Relaxed structures: Ta

In pure Ta, a fraction x of the Ta atoms was replaced by Ag. Every composition used one cell of 8 atoms, and the atoms and the lattice relaxed.

Ta (Im-3m), relaxed in SCAN (VASP):
{"group": "Im-3m", "cell": {"a": 3.275}, "sites": [["Ta", "2a", 0, 0, 0]]}

Ta (Im-3m), relaxed in WC (SIESTA):
{"group": "Im-3m", "cell": {"a": 3.285}, "sites": [["Ta", "2a", 0, 0, 0]]}

Ta7Ag (Im-3m), relaxed in PBEsol (VASP):
{"group": "Im-3m", "cell": {"a": 6.533}, "sites": [["Ag", "2a", 0, 0, 0], ["Ta", "6b", 0, 0, 0.5], ["Ta", "8c", 0.25, 0.25, 0.25]]}

Ta7Ag (Im-3m), relaxed in SCAN (VASP):
{"group": "Im-3m", "cell": {"a": 6.52}, "sites": [["Ag", "2a", 0, 0, 0], ["Ta", "6b", 0, 0, 0.5], ["Ta", "8c", 0.25, 0.25, 0.25]]}

TaAg (Pm-3m), relaxed in r2SCAN (VASP):
{"group": "Pm-3m", "cell": {"a": 3.279}, "sites": [["Ag", "1a", 0, 0, 0], ["Ta", "1b", 0.5, 0.5, 0.5]]}

TaAg (Pm-3m), relaxed in PBEsol (VASP):
{"group": "Pm-3m", "cell": {"a": 3.254}, "sites": [["Ag", "1a", 0, 0, 0], ["Ta", "1b", 0.5, 0.5, 0.5]]}

TaAg (Pm-3m), relaxed in LDA (GPAW):
{"group": "Pm-3m", "cell": {"a": 3.225}, "sites": [["Ag", "1a", 0, 0, 0], ["Ta", "1b", 0.5, 0.5, 0.5]]}

TaAg (Pm-3m), relaxed in SCAN (VASP):
{"group": "Pm-3m", "cell": {"a": 3.254}, "sites": [["Ag", "1a", 0, 0, 0], ["Ta", "1b", 0.5, 0.5, 0.5]]}

TaAg (Pm-3m), relaxed in WC (SIESTA):
{"group": "Pm-3m", "cell": {"a": 3.257}, "sites": [["Ag", "1a", 0, 0, 0], ["Ta", "1b", 0.5, 0.5, 0.5]]}

TaAg3 (P4/mmm), relaxed in r2SCAN (VASP):
{"group": "P4/mmm", "cell": {"a": 5.053, "c": 2.774}, "sites": [["Ag", "1a", 0, 0, 0], ["Ag", "2e", 0, 0.5, 0.5], ["Ta", "1c", 0.5, 0.5, 0]]}

TaAg3 (P4/mmm), relaxed in PBEsol (VASP):
{"group": "P4/mmm", "cell": {"a": 4.975, "c": 2.771}, "sites": [["Ag", "1a", 0, 0, 0], ["Ag", "2e", 0, 0.5, 0.5], ["Ta", "1c", 0.5, 0.5, 0]]}

TaAg3 (P4/mmm), relaxed in SCAN (VASP):
{"group": "P4/mmm", "cell": {"a": 5.026, "c": 2.746}, "sites": [["Ag", "1a", 0, 0, 0], ["Ag", "2e", 0, 0.5, 0.5], ["Ta", "1c", 0.5, 0.5, 0]]}
